Relaxed structures: CoPd2Ni

In CoPd2Ni, every Ni atom was replaced by Mn, Fe or Pt. Each began in the structure of CoPd2Ni, and the atoms and the lattice relaxed within its symmetry.

CoPd2Ni (Cm), spin-polarized, relaxed in PBE (VASP):
{"group": "Cm", "cell": {"a": 8.886, "b": 2.691, "c": 4.547, "beta": 102.35}, "sites": [["Co", "2a", 0.4908, 0, 0.502], ["Ni", "2a", 0.2593, 0.5, 0.2492], ["Pd", "2a", 0.0064, 0, 0.0199], ["Pd", "2a", 0.2435, 0, 0.7288]]}

CoPd2Pt (Cm), held on the lattice of CoPd2Ni, spin-polarized, relaxed in PBE (VASP):
{"group": "Cm", "cell": {"a": 8.886, "b": 2.691, "c": 4.548, "beta": 102.35}, "sites": [["Co", "2a", 0.4998, 0, 0.4955], ["Pd", "2a", 0.0001, 0, 0.9969], ["Pd", "2a", 0.2431, 0, 0.7464], ["Pt", "2a", 0.2571, 0.5, 0.2613]]}
